Relaxed structures: HfSn3Se8

Sheets with different numbers of (100) layers were taken from layered HfSn3Se8, stacked as in the bulk. Indices refer to the conventional cell of the ordered crystal (P2/m). On the hexagonal axes of the simpler crystal in which Sn and Hf aren't told apart, (100) is of the type {0001}. Each sheet stands free in vacuum, and its atoms and in-plane lattice relaxed.

A sheet of HfSn3Se8 (P2/m), 1 layer, relaxed in PBE+D3(BJ) (GPAW):
12
Lattice="13.2369 0 0 0 3.7882 0 0 0 16.225" pbc="T T F"
Se 4.384 0 6.542
Se 11.063 0 6.491
Se 1.061 1.894 6.532
Se 7.697 1.894 6.494
Hf 0 0 8.112
Sn 6.618 0 8.112
Sn 9.936 1.894 8.068
Sn 3.301 1.894 8.157
Se 2.174 0 9.734
Se 8.853 0 9.683
Se 5.54 1.894 9.731
Se 12.176 1.894 9.693

A sheet of HfSn3Se8 (P2/m), 2 layers, relaxed in PBE+D3(BJ) (GPAW):
24
Lattice="13.2402 0 0 0 3.794 0 0 0 22.2614" pbc="T T F"
Se 4.404 0 6.531
Se 11.064 0 6.473
Se 1.069 1.897 6.493
Se 7.695 1.897 6.495
Hf 0.015 0 8.074
Sn 6.629 0 8.118
Sn 3.301 1.897 8.128
Sn 9.947 1.897 8.051
Se 2.177 0 9.699
Se 8.877 0 9.673
Se 5.535 1.897 9.728
Se 12.203 1.897 9.656
Se 7.825 1.897 12.534
Se 4.483 0 12.589
Se 11.183 0 12.563
Se 1.157 1.897 12.605
Sn 6.731 0 14.143
Sn 10.059 1.897 14.133
Hf 0.105 0 14.187
Sn 3.413 1.897 14.21
Se 8.956 0 15.73
Se 2.296 0 15.789
Se 5.665 1.897 15.766
Se 12.291 1.897 15.768
